Relaxed structures: BiSF

One point defect at a time was put into BiSF: F vacancy; F interstitial; H interstitial. The perfect cell has 24 atoms. Its lattice was held, and the atoms relaxed.

BiSF (Pnma), relaxed in r2SCAN+D3(BJ)-ATM:
{"group": "Pnma", "cell": {"a": 6.701, "b": 3.919, "c": 8.613}, "sites": [["Bi", "4c", 0.2428, 0.25, 0.0871], ["F", "4c", 0.1332, 0.25, 0.4556], ["S", "4c", 0.0315, 0.25, 0.8271]]}

A neutral F vacancy in BiSF (Pnma), 24-atom cell, relaxed in r2SCAN+D3(BJ):
23
Lattice="-6.6966 3.9146 0 6.6966 3.9146 0 0 3.9146 -8.567" pbc="T T T"
F 2.388 6.801 -8.127
F -4.308 6.9 -8.127
Bi -1.622 6.82 -7.836
Bi 5.074 6.882 -7.836
S 0.174 4.893 -7.089
S 0.171 8.808 -7.087
S -3.131 4.893 -5.765
S 3.568 4.893 -5.798
Bi 1.741 6.844 -5.041
Bi -4.956 6.858 -5.041
F -0.881 2.945 -4.662
F -0.881 6.842 -4.662
F 0.899 4.893 -3.902
F 0.899 8.808 -3.911
Bi 5.018 4.893 -3.576
Bi -1.71 4.893 -3.501
S 3.154 6.83 -2.782
S -3.542 6.872 -2.782
S -0.201 2.932 -1.496
S -0.201 6.854 -1.496
Bi -5.014 4.893 -0.731
Bi 1.591 4.893 -0.745
F -2.464 4.893 -0.406

A neutral F vacancy in BiSF (Pnma), 24-atom cell, relaxed in rVV10:
23
Lattice="-6.776 3.9813 0 6.776 3.9813 0 0 3.9813 -8.6844" pbc="T T T"
F 2.464 6.949 -8.257
F -4.312 6.985 -8.257
Bi -1.661 6.948 -7.903
Bi 5.115 6.986 -7.903
S 0.187 4.977 -7.168
S 0.198 8.958 -7.184
S 3.603 4.977 -5.889
S -3.167 4.977 -5.849
Bi -5.036 6.975 -5.122
Bi 1.74 6.96 -5.122
F -0.883 2.997 -4.743
F -0.883 6.956 -4.743
F 0.9 8.958 -3.957
F 0.902 4.977 -3.937
Bi 5.081 4.977 -3.616
Bi -1.732 4.977 -3.538
S 3.188 6.945 -2.819
S -3.588 6.99 -2.819
S -0.224 2.956 -1.511
S -0.224 6.997 -1.511
Bi 1.598 4.977 -0.797
Bi -5.075 4.977 -0.741
F -2.476 4.977 -0.415

A neutral F vacancy in BiSF (Pnma), 24-atom cell, relaxed in r2SCAN+D3(BJ)-ATM:
23
Lattice="-6.7015 3.9188 0 6.7015 3.9188 0 0 3.9188 -8.6131" pbc="T T T"
F 2.393 6.807 -8.181
F -4.308 6.909 -8.181
Bi -1.619 6.827 -7.884
Bi 5.082 6.889 -7.884
S 0.175 4.899 -7.131
S 0.171 8.817 -7.13
S -3.133 4.898 -5.793
S 3.571 4.899 -5.822
Bi -4.957 6.865 -5.059
Bi 1.745 6.851 -5.059
F -0.881 2.946 -4.679
F -0.881 6.851 -4.679
F 0.898 4.899 -3.933
F 0.896 8.817 -3.942
Bi 5.018 4.899 -3.602
Bi -1.714 4.899 -3.53
S 3.156 6.839 -2.803
S -3.546 6.877 -2.803
S -0.202 2.937 -1.498
S -0.202 6.86 -1.498
Bi -5.016 4.899 -0.726
Bi 1.586 4.899 -0.74
F -2.47 4.899 -0.395

A neutral F interstitial in BiSF (Pnma), 24-atom cell, spin-polarized, relaxed in r2SCAN+D3(BJ):
25
Lattice="-6.6966 3.9146 0 6.6966 3.9146 0 0 3.9146 -8.567" pbc="T T T"
F -4.157 6.79 -8.237
F 2.539 6.911 -8.237
Bi -1.566 6.832 -7.781
Bi 5.13 6.869 -7.781
S 0.246 8.808 -7.474
S 0.263 4.893 -7.039
S 3.601 4.893 -5.71
S -3.105 4.893 -5.599
F 0.131 8.808 -5.285
Bi -4.815 6.83 -4.856
Bi 1.881 6.871 -4.856
F -0.853 3.126 -4.543
F -0.853 6.66 -4.543
F 0.977 4.893 -3.581
Bi 5.277 4.893 -3.568
F -5.385 4.893 -3.259
Bi -1.519 4.893 -3.287
S 3.318 6.745 -2.696
S -3.379 6.957 -2.696
S -0.172 2.903 -1.444
S -0.172 6.883 -1.444
Bi 1.973 4.893 -1.058
Bi -4.978 4.893 -0.752
F -2.414 4.893 -0.398
F 4.268 4.893 -0.359

A neutral F interstitial in BiSF (Pnma), 24-atom cell, spin-polarized, relaxed in rVV10:
25
Lattice="-6.776 3.9813 0 6.776 3.9813 0 0 3.9813 -8.6844" pbc="T T T"
F -4.22 6.902 -8.324
F 2.556 7.033 -8.324
Bi -1.619 6.942 -7.871
Bi 5.157 6.992 -7.871
S 0.212 8.958 -7.597
S 0.255 4.977 -7.109
S 3.657 4.977 -5.811
S -3.145 4.977 -5.697
F 0.226 8.958 -5.348
Bi -4.887 6.952 -4.936
Bi 1.889 6.983 -4.936
F -0.832 3.176 -4.634
F -0.832 6.777 -4.634
F 1.018 4.977 -3.612
Bi 5.349 4.977 -3.617
F -5.432 4.977 -3.252
Bi -1.549 4.977 -3.343
S 3.378 6.859 -2.745
S -3.398 7.076 -2.745
S -0.183 2.957 -1.462
S -0.183 6.996 -1.462
Bi 1.972 4.977 -1.082
Bi -5.039 4.977 -0.743
F -2.478 4.977 -0.417
F 4.321 4.977 -0.372

A neutral F interstitial in BiSF (Pnma), 24-atom cell, spin-polarized, relaxed in r2SCAN+D3(BJ)-ATM:
25
Lattice="-6.7015 3.9188 0 6.7015 3.9188 0 0 3.9188 -8.6131" pbc="T T T"
F -4.162 6.8 -8.295
F 2.539 6.916 -8.295
Bi -1.565 6.841 -7.835
Bi 5.136 6.875 -7.835
S 0.247 8.817 -7.518
S 0.261 4.899 -7.087
S 3.601 4.899 -5.735
S -3.105 4.899 -5.618
F 0.129 8.817 -5.321
Bi -4.814 6.834 -4.868
Bi 1.888 6.881 -4.868
F -0.849 3.13 -4.555
F -0.849 6.667 -4.555
F 0.975 4.899 -3.593
Bi 5.284 4.899 -3.603
F -5.395 4.898 -3.283
Bi -1.515 4.899 -3.302
S 3.323 6.75 -2.71
S -3.378 6.966 -2.71
S -0.175 2.907 -1.451
S -0.175 6.89 -1.451
Bi 1.978 4.899 -1.065
Bi -4.986 4.899 -0.753
F -2.421 4.899 -0.395
F 4.264 4.899 -0.357

A neutral H interstitial in BiSF (Pnma), 24-atom cell, relaxed in r2SCAN+D3(BJ):
25
Lattice="-6.6966 3.9146 0 6.6966 3.9146 0 0 3.9146 -8.567" pbc="T T T"
F -4.176 6.829 -8.145
F 2.521 6.869 -8.141
Bi -1.63 6.823 -7.763
Bi 5.066 6.877 -7.763
S 0.233 4.893 -6.996
S 0.213 8.808 -6.922
H -0.531 8.808 -5.776
S -3.079 4.893 -5.662
S 3.585 4.893 -5.673
Bi 1.808 6.838 -4.948
Bi -4.889 6.862 -4.946
F -0.846 2.958 -4.563
F -0.846 6.829 -4.563
F 0.978 8.808 -3.779
F 0.952 4.893 -3.74
Bi -1.628 4.895 -3.418
Bi 5.1 4.894 -3.391
S 3.206 6.832 -2.694
S -3.49 6.87 -2.693
S -0.165 2.939 -1.4
S -0.165 6.847 -1.4
Bi 1.777 4.896 -1.019
Bi -5 4.895 -0.627
F 4.29 4.893 -0.354
F -2.398 4.893 -0.308

A neutral H interstitial in BiSF (Pnma), 24-atom cell, relaxed in rVV10:
25
Lattice="-6.776 3.9813 0 6.776 3.9813 0 0 3.9813 -8.6844" pbc="T T T"
F -4.25 6.909 -8.242
F 2.527 7.023 -8.239
Bi -1.669 6.94 -7.867
Bi 5.107 6.994 -7.867
S 0.216 4.976 -7.072
S 0.196 8.958 -7.021
H -0.529 8.958 -5.865
S 3.638 4.976 -5.751
S -3.108 4.977 -5.745
Bi -4.94 6.982 -5.035
Bi 1.836 6.952 -5.036
F -0.847 3 -4.617
F -0.847 6.953 -4.618
F 0.965 8.958 -3.836
F 0.97 4.977 -3.742
Bi -1.604 4.978 -3.465
Bi 5.197 4.978 -3.384
S -3.54 6.978 -2.729
S 3.236 6.956 -2.729
S -0.17 2.984 -1.421
S -0.17 6.968 -1.422
Bi 1.852 4.979 -1.102
Bi -5.056 4.978 -0.623
F 4.333 4.976 -0.398
F -2.449 4.976 -0.322

A neutral H interstitial in BiSF (Pnma), 24-atom cell, relaxed in r2SCAN+D3(BJ)-ATM:
25
Lattice="-6.7015 3.9188 0 6.7015 3.9188 0 0 3.9188 -8.6131" pbc="T T T"
F -4.173 6.841 -8.198
F 2.527 6.875 -8.197
Bi -1.628 6.831 -7.814
Bi 5.073 6.884 -7.814
S 0.234 4.898 -7.039
S 0.211 8.817 -6.961
H -0.533 8.815 -5.816
S -3.082 4.899 -5.687
S 3.588 4.899 -5.694
Bi 1.811 6.846 -4.962
Bi -4.891 6.87 -4.962
F -0.846 2.958 -4.578
F -0.846 6.84 -4.578
F 0.952 4.899 -3.767
F 0.973 8.818 -3.806
Bi -1.632 4.9 -3.445
Bi 5.1 4.9 -3.415
S 3.208 6.841 -2.711
S -3.494 6.876 -2.71
S -0.165 2.945 -1.403
S -0.164 6.851 -1.403
Bi 1.776 4.899 -1.022
Bi -5.005 4.899 -0.622
F 4.295 4.898 -0.354
F -2.401 4.898 -0.301
